Relaxed structures: SrSnO3

A uniaxial stress strained SrSnO3 along [001]. Positive strain is tensile. Indices refer to the conventional cell of the ordered crystal (I4/mcm). The atoms and the rest of the lattice relaxed, so that the only stress is the imposed one.

SrSnO3 (I4/mcm), +0.75% uniaxial strain along [001], relaxed in PBEsol (VASP):
{"group": "I4/mcm", "cell": {"a": 5.657, "c": 8.316}, "sites": [["O", "4a", 0, 0, 0.25], ["O", "8h", 0.1917, 0.3083, 0.5], ["Sn", "4c", 0, 0, 0], ["Sr", "4b", 0, 0.5, 0.25]]}

SrSnO3 (I4/mcm), +1.5% uniaxial strain along [001], relaxed in PBEsol (VASP):
{"group": "I4/mcm", "cell": {"a": 5.645, "c": 8.378}, "sites": [["O", "4a", 0, 0, 0.25], ["O", "8h", 0.1906, 0.3094, 0.5], ["Sn", "4c", 0, 0, 0], ["Sr", "4b", 0, 0.5, 0.25]]}

SrSnO3 (I4/mcm), +2.25% uniaxial strain along [001], relaxed in PBEsol (VASP):
{"group": "I4/mcm", "cell": {"a": 5.633, "c": 8.44}, "sites": [["O", "4a", 0, 0, 0.25], ["O", "8h", 0.1896, 0.3104, 0.5], ["Sn", "4c", 0, 0, 0], ["Sr", "4b", 0, 0.5, 0.25]]}

SrSnO3 (I4/mcm), +2.25% uniaxial strain along [001], other dimensions held, relaxed in PBEsol (VASP):
{"group": "I4/mcm", "cell": {"a": 5.669, "c": 8.44}, "sites": [["O", "4a", 0, 0, 0.25], ["O", "8h", 0.1909, 0.3091, 0.5], ["Sn", "4c", 0, 0, 0], ["Sr", "4b", 0, 0.5, 0.25]]}
